Relaxed structures: VNbO4

The crystal structure of VNbO4 was changed from P-421m to C2/c, Cmmm or I-4m2. The composition was held, and the atoms and the lattice relaxed within each structure's symmetry.

VNbO4 (Cmmm), spin-polarized, unstable to distortion according to a learned potential, relaxed in r2SCAN (VASP):
{"group": "Cmmm", "cell": {"a": 6.569, "b": 6.677, "c": 3.018}, "sites": [["Nb", "2c", 0, 0.5, 0.5], ["O", "4h", 0.1986, 0, 0.5], ["O", "4i", 0, 0.3048, 0], ["V", "2a", 0, 0, 0]]}
